Relaxed structures: SrNiGa3

One point defect at a time was put into SrNiGa3: Ga vacancy (5-fold site); B interstitial. The perfect cell has 25 atoms. Its lattice was held, and the atoms relaxed.

A neutral Ga vacancy (5-fold site) in SrNiGa3 (I4mm), 25-atom cell, relaxed in r2SCAN:
{"group": "I4", "cell": {"a": 9.598, "c": 10.369}, "sites": [["Ga", "4b", 0, 0.5, 0.0399], ["Ga", "8c", 0.0954, 0.6983, 0.7041], ["Ga", "8c", 0.1029, 0.2048, 0.0326], ["Ga", "8c", 0.1052, 0.2058, 0.5459], ["Ni", "2a", 0, 0, 0.4666], ["Ni", "8c", 0.0973, 0.7019, 0.934], ["Sr", "2a", 0, 0, 0.7991], ["Sr", "8c", 0.0939, 0.7122, 0.2966]]}

A neutral Ga vacancy (5-fold site) in SrNiGa3 (I4mm), 25-atom cell, relaxed in PBEsol:
{"group": "I4", "cell": {"a": 9.537, "c": 10.291}, "sites": [["Ga", "4b", 0, 0.5, 0.0399], ["Ga", "8c", 0.0962, 0.6984, 0.7046], ["Ga", "8c", 0.101, 0.2023, 0.0348], ["Ga", "8c", 0.1037, 0.2037, 0.5454], ["Ni", "2a", 0, 0, 0.4565], ["Ni", "8c", 0.0984, 0.7017, 0.9342], ["Sr", "2a", 0, 0, 0.7984], ["Sr", "8c", 0.0948, 0.7111, 0.2968]]}

A neutral B interstitial in SrNiGa3 (I4mm), 25-atom cell, relaxed in r2SCAN:
26
Lattice="-2.1462 6.4386 5.1847 -6.4386 -2.1462 -5.1847 -6.4386 -2.1462 5.1847" pbc="T T T"
Ga -8.591 -2.178 -2.459
Ga -6.474 -0.183 -2.383
Sr -8.604 -0.076 0.016
Sr -4.292 0 0.038
Ga -6.429 2.036 0.923
Ga -2.164 2.236 1.119
Ga -10.731 -2.146 1.197
Ga -8.585 2.146 2.26
Ga -6.432 0.032 2.726
Ga -4.326 2.139 2.713
Ga -8.549 -1.963 2.802
Ga -10.627 0.085 2.771
Ga -6.542 4.208 2.771
Ni -12.818 -0.072 3.743
Ni -4.351 4.364 3.743
Ni -4.292 0 3.863
Ni -8.531 0.312 3.937
Ni -8.638 3.981 3.937
B -8.585 2.146 4.34
Sr -6.419 -2.07 5.2
Sr -6.196 2.13 5.401
Sr -10.973 2.162 5.401
Ga -4.302 4.403 6.108
Ga -8.567 4.202 6.304
Ga -6.405 4.299 7.898
Ga -8.585 2.146 8.012

A neutral B interstitial in SrNiGa3 (I4mm), 25-atom cell, relaxed in PBEsol:
26
Lattice="-2.1325 6.3974 5.1454 -6.3974 -2.1325 -5.1454 -6.3974 -2.1325 5.1454" pbc="T T T"
Ga -8.547 -2.163 -2.44
Ga -6.435 -0.173 -2.361
Sr -12.775 -4.192 0.025
Sr -8.55 -0.073 0.025
Sr -4.265 0 0.035
Ga -6.384 2.023 0.907
Ga -10.662 -2.132 1.177
Ga -8.53 2.132 2.255
Ga -6.38 0.03 2.706
Ga -10.563 0.091 2.746
Ga -4.295 2.122 2.697
Ga -6.497 4.174 2.746
Ga -8.492 -1.959 2.784
Ni -12.735 -0.066 3.711
Ni -4.325 4.331 3.711
Ni -4.265 0 3.851
Ni -8.471 0.293 3.893
Ni -8.589 3.971 3.893
B -8.53 2.132 4.345
Sr -10.904 2.149 5.365
Sr -6.156 2.116 5.365
Ga -4.279 4.374 6.052
Ga -8.548 0.092 6.237
Ga -8.512 4.173 6.237
Ga -6.367 4.275 7.842
Ga -8.53 2.132 7.955
